Relaxed structures: InN

The crystal structure of InN was changed from wurtzite to P-6m2, rocksalt or zinc blende. The composition was held, and the atoms and the lattice relaxed within each structure's symmetry.

InN (P63mc), relaxed in PBE+D3 (GPAW):
{"group": "P6_3mc", "cell": {"a": 3.554, "c": 5.75}, "sites": [["In", "2b", "1/3", "2/3", 0.5017], ["N", "2b", "1/3", "2/3", 0.1233]]}

InN (P-6m2), unstable to distortion according to a learned potential, relaxed in r2SCAN+rVV10 (VASP):
{"group": "P-6m2", "cell": {"a": 3.62, "c": 5.471}, "sites": [["In", "1a", 0, 0, 0], ["In", "1d", "1/3", "2/3", 0.5], ["N", "1c", "1/3", "2/3", 0], ["N", "1f", "2/3", "1/3", 0.5]]}

InN (P-6m2), unstable to distortion according to a learned potential, relaxed in LDA (CP2K):
{"group": "P-6m2", "cell": {"a": 3.598, "c": 5.46}, "sites": [["In", "1a", 0, 0, 0], ["In", "1d", "1/3", "2/3", 0.5], ["N", "1c", "1/3", "2/3", 0], ["N", "1f", "2/3", "1/3", 0.5]]}

InN (Fm-3m), relaxed in PBE+D3(BJ) (VASP):
{"group": "Fm-3m", "cell": {"a": 4.67}, "sites": [["In", "4a", 0, 0, 0], ["N", "4b", 0, 0, 0.5]]}

InN (F-43m), relaxed in PBE+D3(BJ) (VASP):
{"group": "F-43m", "cell": {"a": 5.016}, "sites": [["In", "4a", 0, 0, 0], ["N", "4d", 0.25, 0.25, 0.75]]}

InN (F-43m), relaxed in PBE+D3 (GPAW):
{"group": "F-43m", "cell": {"a": 5.012}, "sites": [["In", "4a", 0, 0, 0], ["N", "4d", 0.25, 0.25, 0.75]]}
